Relaxed structures: GaAs

Hydrostatic pressure was applied to GaAs. The atoms and the lattice relaxed at each pressure.

GaAs (F-43m), relaxed in PBEsol (VASP):
{"group": "F-43m", "cell": {"a": 5.661}, "sites": [["As", "4c", 0.25, 0.25, 0.25], ["Ga", "4a", 0, 0, 0]]}

GaAs (F-43m), relaxed in PBE+D3 (Quantum ESPRESSO):
{"group": "F-43m", "cell": {"a": 5.704}, "sites": [["As", "4c", 0.25, 0.25, 0.25], ["Ga", "4a", 0, 0, 0]]}

GaAs (F-43m), relaxed in r2SCAN (GPAW):
{"group": "F-43m", "cell": {"a": 5.679}, "sites": [["As", "4c", 0.25, 0.25, 0.25], ["Ga", "4a", 0, 0, 0]]}

GaAs (F-43m), at 0.5 GPa, relaxed in PBEsol (VASP):
{"group": "F-43m", "cell": {"a": 5.648}, "sites": [["As", "4c", 0.25, 0.25, 0.25], ["Ga", "4a", 0, 0, 0]]}

GaAs (F-43m), at 0.5 GPa, relaxed in PBE+D3 (Quantum ESPRESSO):
{"group": "F-43m", "cell": {"a": 5.69}, "sites": [["As", "4c", 0.25, 0.25, 0.25], ["Ga", "4a", 0, 0, 0]]}

GaAs (F-43m), at 0.5 GPa, relaxed in r2SCAN (GPAW):
{"group": "F-43m", "cell": {"a": 5.667}, "sites": [["As", "4c", 0.25, 0.25, 0.25], ["Ga", "4a", 0, 0, 0]]}

GaAs (F-43m), at 0.5 GPa, relaxed in PBE (CP2K):
{"group": "F-43m", "cell": {"a": 5.754}, "sites": [["As", "4c", 0.25, 0.25, 0.25], ["Ga", "4a", 0, 0, 0]]}

GaAs (F-43m), at 1 GPa, relaxed in PBEsol (VASP):
{"group": "F-43m", "cell": {"a": 5.635}, "sites": [["As", "4c", 0.25, 0.25, 0.25], ["Ga", "4a", 0, 0, 0]]}

GaAs (F-43m), at 1 GPa, relaxed in PBE+D3 (Quantum ESPRESSO):
{"group": "F-43m", "cell": {"a": 5.676}, "sites": [["As", "4c", 0.25, 0.25, 0.25], ["Ga", "4a", 0, 0, 0]]}

GaAs (F-43m), at 1 GPa, relaxed in r2SCAN (GPAW):
{"group": "F-43m", "cell": {"a": 5.655}, "sites": [["As", "4c", 0.25, 0.25, 0.25], ["Ga", "4a", 0, 0, 0]]}

GaAs (F-43m), at 1 GPa, relaxed in PBE (CP2K):
{"group": "F-43m", "cell": {"a": 5.739}, "sites": [["As", "4c", 0.25, 0.25, 0.25], ["Ga", "4a", 0, 0, 0]]}

GaAs (F-43m), at 1.5 GPa, relaxed in PBEsol (VASP):
{"group": "F-43m", "cell": {"a": 5.623}, "sites": [["As", "4c", 0.25, 0.25, 0.25], ["Ga", "4a", 0, 0, 0]]}

GaAs (F-43m), at 1.5 GPa, relaxed in PBE+D3 (Quantum ESPRESSO):
{"group": "F-43m", "cell": {"a": 5.662}, "sites": [["As", "4c", 0.25, 0.25, 0.25], ["Ga", "4a", 0, 0, 0]]}

GaAs (F-43m), at 1.5 GPa, relaxed in r2SCAN (GPAW):
{"group": "F-43m", "cell": {"a": 5.643}, "sites": [["As", "4c", 0.25, 0.25, 0.25], ["Ga", "4a", 0, 0, 0]]}

GaAs (F-43m), at 1.5 GPa, relaxed in PBE (CP2K):
{"group": "F-43m", "cell": {"a": 5.725}, "sites": [["As", "4c", 0.25, 0.25, 0.25], ["Ga", "4a", 0, 0, 0]]}

GaAs (F-43m), at 2 GPa, relaxed in PBEsol (VASP):
{"group": "F-43m", "cell": {"a": 5.611}, "sites": [["As", "4c", 0.25, 0.25, 0.25], ["Ga", "4a", 0, 0, 0]]}

GaAs (F-43m), at 2 GPa, relaxed in PBE+D3 (Quantum ESPRESSO):
{"group": "F-43m", "cell": {"a": 5.649}, "sites": [["As", "4c", 0.25, 0.25, 0.25], ["Ga", "4a", 0, 0, 0]]}

GaAs (F-43m), at 2 GPa, relaxed in r2SCAN (GPAW):
{"group": "F-43m", "cell": {"a": 5.631}, "sites": [["As", "4c", 0.25, 0.25, 0.25], ["Ga", "4a", 0, 0, 0]]}
